Relaxed structures: Ag7Ga2

A uniaxial stress strained Ag7Ga2 along [0001]. Positive strain is tensile. Indices refer to the conventional cell of the ordered crystal (P-3m1). On the cubic axes of the simpler crystal in which Ga and Ag aren't told apart, [0001] is of the type <111>. The atoms and the rest of the lattice relaxed, so that the only stress is the imposed one.

Ag7Ga2 (P-3m1), unstable to distortion according to a learned potential, relaxed in PBEsol+D3(BJ) (VASP):
{"group": "P-3m1", "cell": {"a": 4.47, "c": 8.202}, "sites": [["Ag", "1a", 0, 0, 0], ["Ag", "2c", 0, 0, 0.3304], ["Ag", "2d", "1/3", "2/3", 0.1245], ["Ag", "2d", "1/3", "2/3", 0.4634], ["Ga", "2d", "1/3", "2/3", 0.7885]]}

Ag7Ga2 (P-3m1), unstable to distortion according to a learned potential, relaxed in r2SCAN-L (VASP):
{"group": "P-3m1", "cell": {"a": 4.62, "c": 8.531}, "sites": [["Ag", "1a", 0, 0, 0], ["Ag", "2c", 0, 0, 0.3314], ["Ag", "2d", "1/3", "2/3", 0.1263], ["Ag", "2d", "1/3", "2/3", 0.4662], ["Ga", "2d", "1/3", "2/3", 0.7889]]}

Ag7Ga2 (P-3m1), -1% uniaxial strain along [0001], relaxed in r2SCAN (VASP):
{"group": "P-3m1", "cell": {"a": 4.592, "c": 8.381}, "sites": [["Ag", "1a", 0, 0, 0], ["Ag", "2c", 0, 0, 0.3308], ["Ag", "2d", "1/3", "2/3", 0.1265], ["Ag", "2d", "1/3", "2/3", 0.4669], ["Ga", "2d", "1/3", "2/3", 0.7908]]}

Ag7Ga2 (P-3m1), -1% uniaxial strain along [0001], relaxed in PBEsol (Quantum ESPRESSO):
{"group": "P-3m1", "cell": {"a": 4.547, "c": 8.273}, "sites": [["Ag", "1a", 0, 0, 0], ["Ag", "2c", 0, 0, 0.3311], ["Ag", "2d", "1/3", "2/3", 0.1266], ["Ag", "2d", "1/3", "2/3", 0.4667], ["Ga", "2d", "1/3", "2/3", 0.791]]}

Ag7Ga2 (P-3m1), -1% uniaxial strain along [0001], relaxed in r2SCAN-L (VASP):
{"group": "P-3m1", "cell": {"a": 4.632, "c": 8.454}, "sites": [["Ag", "1a", 0, 0, 0], ["Ag", "2c", 0, 0, 0.3314], ["Ag", "2d", "1/3", "2/3", 0.126], ["Ag", "2d", "1/3", "2/3", 0.4668], ["Ga", "2d", "1/3", "2/3", 0.7898]]}

Ag7Ga2 (P-3m1), +1% uniaxial strain along [0001], relaxed in r2SCAN (VASP):
{"group": "P-3m1", "cell": {"a": 4.564, "c": 8.55}, "sites": [["Ag", "1a", 0, 0, 0], ["Ag", "2c", 0, 0, 0.33], ["Ag", "2d", "1/3", "2/3", 0.128], ["Ag", "2d", "1/3", "2/3", 0.4659], ["Ga", "2d", "1/3", "2/3", 0.7894]]}

Ag7Ga2 (P-3m1), +1% uniaxial strain along [0001], relaxed in PBEsol (Quantum ESPRESSO):
{"group": "P-3m1", "cell": {"a": 4.519, "c": 8.44}, "sites": [["Ag", "1a", 0, 0, 0], ["Ag", "2c", 0, 0, 0.3304], ["Ag", "2d", "1/3", "2/3", 0.1279], ["Ag", "2d", "1/3", "2/3", 0.4656], ["Ga", "2d", "1/3", "2/3", 0.7898]]}

Ag7Ga2 (P-3m1), +1% uniaxial strain along [0001], relaxed in r2SCAN-L (VASP):
{"group": "P-3m1", "cell": {"a": 4.606, "c": 8.624}, "sites": [["Ag", "1a", 0, 0, 0], ["Ag", "2c", 0, 0, 0.3307], ["Ag", "2d", "1/3", "2/3", 0.1265], ["Ag", "2d", "1/3", "2/3", 0.4648], ["Ga", "2d", "1/3", "2/3", 0.787]]}

Ag7Ga2 (P-3m1), +2% uniaxial strain along [0001], relaxed in r2SCAN (VASP):
{"group": "P-3m1", "cell": {"a": 4.549, "c": 8.635}, "sites": [["Ag", "1a", 0, 0, 0], ["Ag", "2c", 0, 0, 0.3293], ["Ag", "2d", "1/3", "2/3", 0.1276], ["Ag", "2d", "1/3", "2/3", 0.4637], ["Ga", "2d", "1/3", "2/3", 0.7866]]}

Ag7Ga2 (P-3m1), +2% uniaxial strain along [0001], relaxed in PBEsol (Quantum ESPRESSO):
{"group": "P-3m1", "cell": {"a": 4.503, "c": 8.523}, "sites": [["Ag", "1a", 0, 0, 0], ["Ag", "2c", 0, 0, 0.3299], ["Ag", "2d", "1/3", "2/3", 0.1281], ["Ag", "2d", "1/3", "2/3", 0.4644], ["Ga", "2d", "1/3", "2/3", 0.7884]]}

Ag7Ga2 (P-3m1), +2% uniaxial strain along [0001], relaxed in PBEsol+D3(BJ) (VASP):
{"group": "P-3m1", "cell": {"a": 4.441, "c": 8.365}, "sites": [["Ag", "1a", 0, 0, 0], ["Ag", "2c", 0, 0, 0.3298], ["Ag", "2d", "1/3", "2/3", 0.1259], ["Ag", "2d", "1/3", "2/3", 0.4625], ["Ga", "2d", "1/3", "2/3", 0.7876]]}

Ag7Ga2 (P-3m1), +2% uniaxial strain along [0001], relaxed in r2SCAN-L (VASP):
{"group": "P-3m1", "cell": {"a": 4.592, "c": 8.71}, "sites": [["Ag", "1a", 0, 0, 0], ["Ag", "2c", 0, 0, 0.3303], ["Ag", "2d", "1/3", "2/3", 0.1276], ["Ag", "2d", "1/3", "2/3", 0.4643], ["Ga", "2d", "1/3", "2/3", 0.7866]]}

Ag7Ga2 (P-3m1), +2% uniaxial strain along [0001], other dimensions held, relaxed in r2SCAN (VASP):
{"group": "P-3m1", "cell": {"a": 4.577, "c": 8.635}, "sites": [["Ag", "1a", 0, 0, 0], ["Ag", "2c", 0, 0, 0.3299], ["Ag", "2d", "1/3", "2/3", 0.129], ["Ag", "2d", "1/3", "2/3", 0.4661], ["Ga", "2d", "1/3", "2/3", 0.7889]]}

Ag7Ga2 (P-3m1), +2% uniaxial strain along [0001], other dimensions held, relaxed in PBEsol (Quantum ESPRESSO):
{"group": "P-3m1", "cell": {"a": 4.533, "c": 8.523}, "sites": [["Ag", "1a", 0, 0, 0], ["Ag", "2c", 0, 0, 0.3304], ["Ag", "2d", "1/3", "2/3", 0.1288], ["Ag", "2d", "1/3", "2/3", 0.4657], ["Ga", "2d", "1/3", "2/3", 0.7894]]}

Ag7Ga2 (P-3m1), +2% uniaxial strain along [0001], other dimensions held, relaxed in r2SCAN-L (VASP):
{"group": "P-3m1", "cell": {"a": 4.62, "c": 8.71}, "sites": [["Ag", "1a", 0, 0, 0], ["Ag", "2c", 0, 0, 0.3307], ["Ag", "2d", "1/3", "2/3", 0.1275], ["Ag", "2d", "1/3", "2/3", 0.4649], ["Ga", "2d", "1/3", "2/3", 0.7865]]}
